Computed properties of Au3InPd4 (P-3m1)

Au3InPd4 was built from Au3InSn4 (P-3m1; itself made from AuSn by substitution) by replacing Sn by Pd.

The geometry is from PBEsol (VASP, 500 eV cutoff) under symmetry constraints. Single-point runs followed with LAK (VASP). Values from the machine-learned potential PET-MAD-S 1.6 follow a separate relaxation.

Computing times, on virtual CPUs of a shared server
Method | k-points | One run
PBEsol (VASP) | 9×9×2 | 3.2 min on 6 CPUs
LAK (VASP) | 9×9×2 | 25 min on 8 CPUs
PET-MAD-S 1.6 | n/a | under 1 s on 1 CPU
One run is the wall time to compute the 16-atom cell from scratch, at fixed geometry with those k-points, plus any analysis of its bands, orbitals and charges, which differs between methods.

A machine-learned potential finds that this structure, once disturbed, distorts and gains at least 339 meV per atom. The density of states is a broadened average over interpolated bands, and can be 20% or more from the value at the Fermi level itself.

Trigonal, P-3m1 (No. 164), with a = 3.969 Å, c = 22.091 Å
In 2c (0, 0, 0.1267)
Pd 2d (1/3, 2/3, 0.0662), 2d (2/3, 1/3, 0.1859), 2d (2/3, 1/3, 0.4381), 2d (1/3, 2/3, 0.3141)
Au 2c (0, 0, 0.2518), 1a (0, 0, 0), 2c (0, 0, 0.3760), 1b (0, 0, 1/2)

At 0 K, PET-MAD-S 1.6 finds it unstable against strain. In PBEsol it is unstable against its elements.

Property | Method and value
Formation energy (eV/atom) | PBEsol gives 0.167, PET-MAD-S 1.6 gives 0.101
Volume per atom (Å³) | PBEsol gives 18.84, PET-MAD-S 1.6 gives 19.39
Density of states within 0.4 eV of E_F (states/eV per atom) | PBEsol gives 0.58, LAK gives 0.49

It has no band gap in PBEsol, and the states at the Fermi level are mainly Pd d and Au d.